Relaxed structures: Ta5Mo4Pt

Films of Ta5Mo4Pt with (101) faces were cut to different thicknesses. Each has the bulk's composition, and bare surfaces. Indices refer to the conventional cell of the ordered crystal (P4/mmm). On the cubic axes of the simpler crystal in which Mo and Pt aren't told apart, (101) is of the type {510}. The in-plane lattice was held at the bulk's, and all atoms relaxed.

The (101) surface of Ta5Mo4Pt (P4/mmm), 6.3 Å film, relaxed in r2SCAN:
20
Lattice="16.2185 0 0 0 3.2427 0 0 0 18.6813" pbc="T T F"
Ta 9.382 0 6.671
Mo 1.253 1.621 6.748
Ta 12.511 0 7.259
Mo 4.508 1.621 7.428
Pt 7.452 1.621 7.639
Ta 15.67 0 7.758
Mo 10.567 1.621 8.252
Ta 2.502 0 8.416
Ta 5.615 0 9.021
Mo 13.681 1.621 8.952
Ta 8.654 0 9.66
Mo 0.588 1.621 9.73
Ta 11.767 0 10.266
Mo 3.701 1.621 10.429
Ta 14.817 0 10.923
Pt 6.816 1.621 11.042
Mo 9.76 1.621 11.254
Ta 1.757 0 11.423
Mo 13.016 1.621 11.933
Ta 4.887 0 12.011

The (101) surface of Ta5Mo4Pt (P4/mmm), 6.3 Å film, relaxed in PBEsol:
20
Lattice="16.104 0 0 0 3.2237 0 0 0 18.6813" pbc="T T F"
Ta 9.337 0 6.681
Mo 1.244 1.612 6.766
Ta 12.426 0 7.261
Mo 4.489 1.612 7.436
Pt 7.386 1.612 7.628
Ta 15.551 0 7.762
Mo 10.498 1.612 8.274
Ta 2.488 0 8.421
Ta 5.586 0 9.041
Mo 13.587 1.612 8.962
Ta 8.582 0 9.64
Mo 0.581 1.612 9.719
Ta 11.68 0 10.26
Mo 3.67 1.612 10.408
Ta 14.721 0 10.92
Pt 6.782 1.612 11.053
Mo 9.679 1.612 11.246
Ta 1.742 0 11.42
Mo 12.924 1.612 11.916
Ta 4.831 0 12.001

The (101) surface of Ta5Mo4Pt (P4/mmm), 9.5 Å film, relaxed in r2SCAN:
30
Lattice="16.2185 0 0 0 3.2427 0 0 0 21.8397" pbc="T T F"
Ta 9.424 0 6.665
Mo 1.328 1.621 6.776
Ta 12.533 0 7.271
Mo 4.594 1.621 7.328
Pt 7.513 1.621 7.66
Ta 15.736 0 7.777
Mo 10.6 1.621 8.297
Ta 2.547 0 8.476
Mo 13.727 1.621 8.938
Ta 5.561 0 8.997
Ta 8.682 0 9.602
Mo 0.623 1.621 9.717
Ta 11.798 0 10.257
Mo 3.783 1.621 10.399
Ta 14.919 0 10.92
Pt 6.809 1.621 10.92
Mo 9.836 1.621 11.441
Ta 1.821 0 11.583
Mo 12.996 1.621 12.123
Ta 4.937 0 12.238
Ta 8.058 0 12.842
Mo 16.111 1.621 12.902
Ta 11.072 0 13.364
Mo 3.019 1.621 13.543
Ta 14.101 0 14.063
Pt 6.106 1.621 14.179
Mo 9.024 1.621 14.511
Ta 1.085 0 14.569
Mo 12.291 1.621 15.064
Ta 4.195 0 15.174

The (101) surface of Ta5Mo4Pt (P4/mmm), 9.5 Å film, relaxed in PBEsol:
30
Lattice="16.104 0 0 0 3.2237 0 0 0 21.8397" pbc="T T F"
Ta 9.354 0 6.674
Mo 1.304 1.612 6.807
Ta 12.428 0 7.282
Mo 4.544 1.612 7.347
Pt 7.429 1.612 7.633
Ta 15.604 0 7.792
Mo 10.519 1.612 8.319
Ta 2.53 0 8.5
Ta 5.53 0 9.011
Mo 13.625 1.612 8.956
Ta 8.61 0 9.58
Mo 0.616 1.612 9.72
Ta 11.705 0 10.257
Mo 3.76 1.612 10.396
Ta 14.813 0 10.92
Pt 6.761 1.612 10.92
Mo 9.763 1.612 11.444
Ta 1.818 0 11.583
Mo 12.907 1.612 12.12
Ta 4.912 0 12.26
Ta 7.993 0 12.828
Mo 16.002 1.612 12.884
Ta 10.993 0 13.34
Mo 3.004 1.612 13.52
Ta 14.022 0 14.048
Pt 6.094 1.612 14.206
Mo 8.979 1.612 14.493
Ta 1.094 0 14.557
Mo 12.218 1.612 15.033
Ta 4.169 0 15.166

The (101) surface of Ta5Mo4Pt (P4/mmm), 12.6 Å film, relaxed in r2SCAN (doubtful: the cells may differ in a second way, such as a distortion that only some of them made, so their differences needn't come from the stated change):
40
Lattice="16.2185 0 0 0 3.2427 0 0 0 24.9982" pbc="T T F"
Ta 9.477 0 6.651
Mo 1.487 1.621 6.731
Ta 12.585 0 7.246
Mo 4.151 1.621 7.219
Ta 15.773 0 7.747
Pt 7.593 1.621 7.757
Mo 10.651 1.621 8.294
Ta 2.494 0 8.621
Ta 5.526 0 8.769
Mo 13.782 1.621 8.907
Ta 8.736 0 9.603
Mo 0.619 1.621 9.729
Ta 11.845 0 10.255
Mo 3.822 1.621 10.389
Pt 6.821 1.621 10.733
Ta 14.951 0 10.936
Mo 9.852 1.621 11.46
Ta 1.863 0 11.674
Mo 13.031 1.621 12.114
Ta 4.964 0 12.224
Ta 8.005 0 12.774
Mo 16.156 1.621 12.885
Ta 11.106 0 13.324
Mo 3.117 1.621 13.539
Ta 14.236 0 14.062
Pt 6.148 1.621 14.265
Mo 9.146 1.621 14.609
Ta 1.124 0 14.743
Mo 12.35 1.621 15.269
Ta 4.233 0 15.395
Mo 15.405 1.621 16.092
Ta 7.443 0 16.229
Ta 10.475 0 16.377
Mo 2.318 1.621 16.704
Pt 5.376 1.621 17.241
Ta 13.414 0 17.251
Ta 0.384 0 17.752
Mo 8.818 1.621 17.779
Ta 3.492 0 18.347
Mo 11.482 1.621 18.268

The (101) surface of Ta5Mo4Pt (P4/mmm), 12.6 Å film, relaxed in PBEsol (doubtful: the cells may differ in a second way, such as a distortion that only some of them made, so their differences needn't come from the stated change):
40
Lattice="16.104 0 0 0 3.2237 0 0 0 24.9982" pbc="T T F"
Ta 9.419 0 6.672
Mo 1.453 1.612 6.775
Ta 12.48 0 7.265
Mo 4.124 1.612 7.258
Ta 15.636 0 7.771
Pt 7.518 1.612 7.753
Mo 10.569 1.612 8.33
Ta 2.467 0 8.644
Ta 5.484 0 8.798
Mo 13.676 1.612 8.936
Ta 8.665 0 9.601
Mo 0.605 1.612 9.746
Ta 11.75 0 10.269
Mo 3.791 1.612 10.4
Pt 6.763 1.612 10.743
Ta 14.837 0 10.945
Mo 9.782 1.612 11.471
Ta 1.851 0 11.679
Mo 12.938 1.612 12.122
Ta 4.933 0 12.24
Ta 7.945 0 12.759
Mo 16.044 1.612 12.877
Ta 11.027 0 13.319
Mo 3.096 1.612 13.527
Ta 14.144 0 14.053
Pt 6.114 1.612 14.255
Mo 9.087 1.612 14.598
Ta 1.127 0 14.729
Mo 12.272 1.612 15.252
Ta 4.212 0 15.397
Mo 15.305 1.612 16.062
Ta 7.393 0 16.2
Ta 10.41 0 16.354
Mo 2.308 1.612 16.668
Ta 13.345 0 17.228
Pt 5.36 1.612 17.245
Ta 0.398 0 17.733
Mo 8.753 1.612 17.741
Mo 11.424 1.612 18.223
Ta 3.459 0 18.327
